Computed properties of SrCa2YTe4 (P2/m)

The starting structure is a calculated one from the Alexandria database (agm004817019).

r2SCAN: meta-GGA DFT (our DFT code), gave the structure
PBEsol: plane-wave DFT (our DFT code), relaxed for itself
MACE-MPA-0: machine-learned potential, relaxed for itself
BEEF-vdW: plane-wave DFT (VASP), relaxed for itself

Computing times, on virtual CPUs of a shared AMD EPYC server
Method | k-points | One run
r2SCAN (our DFT code) | 5×8×5 | 1.8 min on 1 CPU
PBEsol (our DFT code) | 5×8×5 | 69 s on 1 CPU
BEEF-vdW (VASP) | 5×8×5 | not given
r2SCAN+SOC (our DFT code) | 5×8×5 | 62 s on 4 CPUs
HSE06 (our DFT code) | 4×7×4 | 88 s on 4 CPUs
MACE-MPA-0 | n/a | under 1 s on 1 CPU
One run is the wall time to compute the 8-atom cell from scratch, at fixed geometry with those k-points, plus any analysis of its bands, orbitals and charges, which differs between methods.

BEEF-vdW is a GGA with nonlocal correlation for dispersion forces, fitted with surface chemistry in mind. The density of states is a broadened average over interpolated bands, and can be 20% or more from the value at the Fermi level itself.

data_SrCa2YTe4
_symmetry_space_group_name_H-M 'P2/m'
_symmetry_Int_Tables_number 10
_cell_length_a 7.811
_cell_length_b 4.498
_cell_length_c 7.85
_cell_angle_alpha 90
_cell_angle_beta 109.31
_cell_angle_gamma 90
loop_
_atom_site_label
_atom_site_fract_x
_atom_site_fract_y
_atom_site_fract_z
Ca1 0.5 0.5 0
Ca2 0.5 0 0.5
Sr1 0 0 0
Y1 0 0.5 0.5
Te1 0.2491 0 0.7405
Te2 0.2556 0.5 0.2622

Property | r2SCAN | PBEsol | MACE-MPA-0 | BEEF-vdW
Formation energy (eV/atom) | −1.829 | −1.588 | −1.594 | −1.569
Volume per atom (Å³) | 32.53 | 31.13 | 32.68 | 33.48
Bulk modulus (GPa) | 44 | 45 | 38 | n/a
Density of states at E_F (states/eV per atom) | 0.30 | 0.29 | n/a | 0.34
Shear modulus (GPa) | 27 | 27 | 24 | n/a
Debye temperature from elasticity (K) | 244 | 240 | 227 | n/a
Highest phonon at Γ (cm⁻¹) | n/a | 200 | 167 | n/a

It has no band gap in r2SCAN. It has none in HSE06 either.

At 0 K, PBEsol finds no imaginary vibration at the zone centre.